Relaxed structures: Rb2CdZnF6

In Rb2CdZnF6, a fraction x of the Rb atoms was replaced by Cs. Every composition used one cell of 10 atoms with 2 of these sites, and the atoms and the lattice relaxed.

Rb2CdZnF6 (Fm-3m), relaxed in HSE06 (our DFT code):
{"group": "Fm-3m", "cell": {"a": 8.571}, "sites": [["Cd", "4a", 0, 0, 0], ["F", "24e", 0, 0, 0.2606], ["Rb", "8c", 0.25, 0.25, 0.25], ["Zn", "4b", 0, 0, 0.5]]}

Rb2CdZnF6 (Fm-3m), relaxed in r2SCAN (our DFT code):
{"group": "Fm-3m", "cell": {"a": 8.508}, "sites": [["Cd", "4a", 0, 0, 0], ["F", "24e", 0, 0, 0.261], ["Rb", "8c", 0.25, 0.25, 0.25], ["Zn", "4b", 0, 0, 0.5]]}

Rb2CdZnF6 (Fm-3m), relaxed in GAM (VASP):
{"group": "Fm-3m", "cell": {"a": 8.695}, "sites": [["Cd", "4a", 0, 0, 0], ["F", "24e", 0, 0, 0.2608], ["Rb", "8c", 0.25, 0.25, 0.25], ["Zn", "4b", 0, 0, 0.5]]}

Rb2CdZnF6 (Fm-3m), relaxed in MS2 (GPAW):
{"group": "Fm-3m", "cell": {"a": 8.529}, "sites": [["Cd", "4a", 0, 0, 0], ["F", "24e", 0, 0, 0.2605], ["Rb", "8c", 0.25, 0.25, 0.25], ["Zn", "4b", 0, 0, 0.5]]}

Rb2CdZnF6 (Fm-3m), relaxed in CAM-B3LYP (our DFT code):
{"group": "Fm-3m", "cell": {"a": 8.538}, "sites": [["Cd", "4a", 0, 0, 0], ["F", "24e", 0, 0, 0.2607], ["Rb", "8c", 0.25, 0.25, 0.25], ["Zn", "4b", 0, 0, 0.5]]}

CsRbCdZnF6 (F-43m), relaxed in PBEsol (our DFT code):
{"group": "F-43m", "cell": {"a": 8.577}, "sites": [["Cd", "4a", 0, 0, 0], ["Cs", "4d", 0.25, 0.25, 0.75], ["F", "24f", 0, 0, 0.2609], ["Rb", "4c", 0.25, 0.25, 0.25], ["Zn", "4b", 0, 0, 0.5]]}

CsRbCdZnF6 (F-43m), relaxed in r2SCAN (our DFT code):
{"group": "F-43m", "cell": {"a": 8.595}, "sites": [["Cd", "4a", 0, 0, 0], ["Cs", "4d", 0.25, 0.25, 0.75], ["F", "24f", 0, 0, 0.2612], ["Rb", "4c", 0.25, 0.25, 0.25], ["Zn", "4b", 0, 0, 0.5]]}

CsRbCdZnF6 (F-43m), relaxed in GAM (VASP):
{"group": "F-43m", "cell": {"a": 8.793}, "sites": [["Cd", "4a", 0, 0, 0], ["Cs", "4d", 0.25, 0.25, 0.75], ["F", "24f", 0, 0, 0.2609], ["Rb", "4c", 0.25, 0.25, 0.25], ["Zn", "4b", 0, 0, 0.5]]}

CsRbCdZnF6 (F-43m), relaxed in AM05 (VASP):
{"group": "F-43m", "cell": {"a": 8.648}, "sites": [["Cd", "4a", 0, 0, 0], ["Cs", "4d", 0.25, 0.25, 0.75], ["F", "24f", 0, 0, 0.261], ["Rb", "4c", 0.25, 0.25, 0.25], ["Zn", "4b", 0, 0, 0.5]]}

CsRbCdZnF6 (F-43m), relaxed in MS2 (GPAW):
{"group": "F-43m", "cell": {"a": 8.612}, "sites": [["Cd", "4a", 0, 0, 0], ["Cs", "4d", 0.25, 0.25, 0.75], ["F", "24f", 0, 0, 0.2606], ["Rb", "4c", 0.25, 0.25, 0.25], ["Zn", "4b", 0, 0, 0.5]]}

CsRbCdZnF6 (F-43m), relaxed in CAM-B3LYP (our DFT code):
{"group": "F-43m", "cell": {"a": 8.629}, "sites": [["Cd", "4a", 0, 0, 0], ["Cs", "4d", 0.25, 0.25, 0.75], ["F", "24f", 0, 0, 0.2609], ["Rb", "4c", 0.25, 0.25, 0.25], ["Zn", "4b", 0, 0, 0.5]]}

Cs2CdZnF6 (Fm-3m), relaxed in r2SCAN (our DFT code):
{"group": "Fm-3m", "cell": {"a": 8.674}, "sites": [["Cd", "4a", 0, 0, 0], ["Cs", "8c", 0.25, 0.25, 0.25], ["F", "24e", 0, 0, 0.2613], ["Zn", "4b", 0, 0, 0.5]]}

Cs2CdZnF6 (Fm-3m), relaxed in GAM (VASP):
{"group": "Fm-3m", "cell": {"a": 8.884}, "sites": [["Cd", "4a", 0, 0, 0], ["Cs", "8c", 0.25, 0.25, 0.25], ["F", "24e", 0, 0, 0.261], ["Zn", "4b", 0, 0, 0.5]]}

Cs2CdZnF6 (Fm-3m), relaxed in CAM-B3LYP (our DFT code):
{"group": "Fm-3m", "cell": {"a": 8.713}, "sites": [["Cd", "4a", 0, 0, 0], ["Cs", "8c", 0.25, 0.25, 0.25], ["F", "24e", 0, 0, 0.261], ["Zn", "4b", 0, 0, 0.5]]}

Cs2CdZnF6 (Fm-3m), relaxed in AM05 (SIESTA):
{"group": "Fm-3m", "cell": {"a": 8.722}, "sites": [["Cd", "4a", 0, 0, 0], ["Cs", "8c", 0.25, 0.25, 0.25], ["F", "24e", 0, 0, 0.261], ["Zn", "4b", 0, 0, 0.5]]}
